ScAlTa2O8 (Imm2)

The starting structure is that of AlTaO4 (I4_1md), with 1/2 of the Al replaced by Sc in one ordered arrangement.

How was it computed?
PBE: plane-wave DFT (VASP), gave the structure
HSE06: hybrid DFT (VASP), at the PBE geometry
SevenNet-0: machine-learned potential, relaxed for itself
LAK: meta-GGA DFT (VASP), at the PBE geometry

Computing times, on virtual CPUs of a shared server
Method | k-points | One run
PBE (VASP) | 6×6×6 | 2.1 min on 2 CPUs
LAK (VASP) | 6×6×6 | 5.7 min on 2 CPUs
HSE06 (VASP) | 3×3×3 | 5 min on 8 CPUs
SevenNet-0 | n/a | under 1 s on 1 CPU
One run is the wall time to compute the 12-atom cell from scratch, at fixed geometry with those k-points, plus any analysis of its bands, orbitals and charges, which differs between methods.

What does the calculation predict?
Property | Method and value
Band gap (eV) | PBE gives 2.73, HSE06 gives 4.28, LAK gives 3.43
Formation energy (eV/atom) | PBE gives −3.020
Volume per atom (Å³) | PBE gives 11.38, SevenNet-0 gives 11.39
Bulk modulus (GPa) | SevenNet-0 gives 197
Harmonic-mean electron mass (m_e) | PBE gives 0.900, LAK gives 0.985
Harmonic-mean hole mass (m_e) | PBE gives 2.18, LAK gives 2.09

In PBE the gap is direct; the valence edge is mainly O p; the conduction edge is mainly Ta d.

What is known of its stability?
At 0 K, SevenNet-0 finds no imaginary vibration at the zone centre.

Where are the atoms?
The crystal is orthorhombic, Imm2 (No. 44), with a = 6.655 Å, b = 6.683 Å, c = 6.144 Å. Its sites are O 4c (0.300, 0, 0.240), 4c (0.295, 0, 0.766), 4d (0, 0.192, 0.507), 4d (0, 0.188, 0.998); Al 2a (0, 0, 0.751); Sc 2b (1/2, 0, 0.499); Ta 2a (0, 0, 0.238), 2b (0, 1/2, 0.489). Sc has 6 O at 2.08 to 2.14 Å; Ta has 6 O at 1.94 to 2.09 Å; Al has 6 O at 1.96 to 1.97 Å.